Crystal record: ZrRuFeSi (F-43m)

ZrRuFeSi was modelled from TiRuFeGe (F-43m) by replacing Ti by Zr, then replacing Ge by Si.

Structure relaxed by r2SCAN in the program VASP. Also run on that structure: the hybrid HSE06 (VASP). Relaxed separately: PBEsol (VASP).

Computing times, on virtual CPUs of a shared Intel Xeon server
Method | k-points | One run
r2SCAN (VASP) | 10×10×10 | not given
PBEsol (VASP) | 10×10×10 | not given
MS2 (GPAW) | 10×10×10 | 81 s on 2 CPUs
HSE06 (VASP) | 6×6×6 | not given
B1WC (VASP) | 4×4×4 | not given
RPA@r2SCAN (VASP) | n/a | not given
PBEsol+DMFT (w2dynamics) | 18×18×18 | not given
One run is the wall time to compute the 4-atom cell from scratch, at fixed geometry with those k-points, plus any analysis of its bands, orbitals and charges, which differs between methods. Semilocal runs correct the energies, forces and stresses of B1WC (VASP) for a coarse k-mesh, and a single run's time leaves them out. The RPA's time for a cell covers about twenty starts of its program, on the primitive cell and several k-meshes, which count as one run. DMFT's k-points and times are for primitive cells, which can have fewer atoms, and one run covers its bands and all the iterations of its loop.

The properties listed below are for a state with no moment on Fe.

data_ZrRuFeSi
_symmetry_space_group_name_H-M 'F-43m'
_symmetry_Int_Tables_number 216
_cell_length_a 6.056
_cell_length_b 6.056
_cell_length_c 6.056
_cell_angle_alpha 90
_cell_angle_beta 90
_cell_angle_gamma 90
loop_
_atom_site_label
_atom_site_fract_x
_atom_site_fract_y
_atom_site_fract_z
Zr1 0 0 0
Fe1 0.25 0.25 0.25
Si1 0 0 0.5
Ru1 0.25 0.25 0.75

Property | r2SCAN | HSE06 | PBEsol
Band gap (eV) | 0.60 | 1.66 | 0.26
Formation energy (eV/atom) | −0.513 | n/a | −0.630
Volume per atom (Å³) | 13.88 | n/a | 13.66
Bulk modulus (GPa) | 225 | n/a | 229
Harmonic-mean hole mass (m_e) | 0.28 | n/a | n/a
Shear modulus (GPa) | 112 | n/a | 104

In r2SCAN the gap is indirect; the valence edge is mainly Fe d and Ru d; the conduction edge is mainly Fe d and Ru d. Dynamical mean-field theory (PBEsol+DMFT in w2dynamics; U = 6.6 eV and J = 0.82 eV on Fe d; U = 4.7 eV and J = 0.62 eV on Ru d) describes the paramagnet at 600 K. Such results depend on U and J. The paramagnet is a semimetal, or has a gap too narrow to survive at this temperature. It has no large unscreened d moment.

At 0 K, PBEsol finds no imaginary vibration at the zone centre, though the machine-learned potential SevenNet-0 finds it unstable against strain. The RPA's numerical error is about 5 meV per atom in a crystal with a clear gap and 15 in one without, or at times three times that, so it doesn't resolve smaller differences. Its formation energies count from magnetic elements whose own energies can be 0.1 to 0.2 eV per atom off. In RPA@r2SCAN (VASP), at the r2SCAN geometry, this crystal's formation energy from the elements is −0.540 eV/atom.